Relaxed structures: TaRuCoAl

In TaRuCoAl, one Ru atom in 8 was replaced by Ni, Cu or Au. All runs used one cell of 32 atoms, in which the atoms and the lattice relaxed.

TaRuCoAl (P4mm), relaxed in r2SCAN+rVV10:
{"group": "P4mm", "cell": {"a": 3.073, "c": 5.798}, "sites": [["Al", "1a", 0, 0, 0.9928], ["Co", "1b", 0.5, 0.5, 0.7502], ["Ru", "1b", 0.5, 0.5, 0.2454], ["Ta", "1a", 0, 0, 0.5115]]}

Ni substituting for Ru in TaRuCoAl (P4mm), 1 in 8, relaxed in PBEsol:
{"group": "I4mm", "cell": {"a": 8.628, "c": 11.648}, "sites": [["Al", "8d", 0, 0.2487, 0.4973], ["Al", "8d", 0, 0.2515, 0.9967], ["Co", "2a", 0, 0, 0.3714], ["Co", "2a", 0, 0, 0.8784], ["Co", "4b", 0, 0.5, 0.3747], ["Co", "8c", 0.2472, 0.2472, 0.3775], ["Ni", "2a", 0, 0, 0.6041], ["Ru", "2a", 0, 0, 0.1215], ["Ru", "4b", 0, 0.5, 0.1231], ["Ru", "8c", 0.2489, 0.2489, 0.6243], ["Ta", "8d", 0, 0.2431, 0.7554], ["Ta", "8d", 0, 0.2513, 0.256]]}

Ni substituting for Ru in TaRuCoAl (P4mm), 1 in 8, relaxed in r2SCAN+rVV10:
{"group": "I4mm", "cell": {"a": 8.635, "c": 11.67}, "sites": [["Al", "8d", 0, 0.2487, 0.4974], ["Al", "8d", 0, 0.2517, 0.9969], ["Co", "2a", 0, 0, 0.3705], ["Co", "2a", 0, 0, 0.8783], ["Co", "4b", 0, 0.5, 0.3746], ["Co", "8c", 0.2472, 0.2472, 0.3773], ["Ni", "2a", 0, 0, 0.6026], ["Ru", "2a", 0, 0, 0.1216], ["Ru", "4b", 0, 0.5, 0.1234], ["Ru", "8c", 0.2489, 0.2489, 0.6247], ["Ta", "8d", 0, 0.2425, 0.7554], ["Ta", "8d", 0, 0.2512, 0.2561]]}

Au substituting for Ru in TaRuCoAl (P4mm), 1 in 8, relaxed in PBEsol:
{"group": "I4mm", "cell": {"a": 8.654, "c": 11.756}, "sites": [["Al", "8d", 0, 0.2511, 0.9984], ["Al", "8d", 0, 0.2632, 0.4935], ["Au", "2a", 0, 0, 0.5932], ["Co", "2a", 0, 0, 0.3653], ["Co", "2a", 0, 0, 0.8819], ["Co", "4b", 0, 0.5, 0.3731], ["Co", "8c", 0.249, 0.249, 0.3783], ["Ru", "2a", 0, 0, 0.1213], ["Ru", "4b", 0, 0.5, 0.1249], ["Ru", "8c", 0.2493, 0.2493, 0.6257], ["Ta", "8d", 0, 0.244, 0.7593], ["Ta", "8d", 0, 0.2502, 0.2554]]}

Au substituting for Ru in TaRuCoAl (P4mm), 1 in 8, relaxed in r2SCAN+rVV10:
{"group": "I4mm", "cell": {"a": 8.668, "c": 11.765}, "sites": [["Al", "8d", 0, 0.2512, 0.9985], ["Al", "8d", 0, 0.2637, 0.4937], ["Au", "2a", 0, 0, 0.5919], ["Co", "2a", 0, 0, 0.3644], ["Co", "2a", 0, 0, 0.8808], ["Co", "4b", 0, 0.5, 0.373], ["Co", "8c", 0.249, 0.249, 0.3781], ["Ru", "2a", 0, 0, 0.121], ["Ru", "4b", 0, 0.5, 0.1253], ["Ru", "8c", 0.2493, 0.2493, 0.6262], ["Ta", "8d", 0, 0.2439, 0.7592], ["Ta", "8d", 0, 0.2499, 0.2556]]}
